Relaxed structures: AgIn2S4

In AgIn2S4, every In atom was replaced by Al, Sc or Ga. Each began in the structure of AgIn2S4, and the atoms and the lattice relaxed within its symmetry.

AgAl2S4 (I4/mmm), held on the lattice of AgIn2S4, relaxed in PBE (GPAW):
{"group": "I4/mmm", "cell": {"a": 4.957, "c": 13.418}, "sites": [["Ag", "2a", 0, 0, 0], ["Al", "4e", 0, 0, 0.404], ["S", "4c", 0, 0.5, 0], ["S", "4e", 0, 0, 0.2451]]}
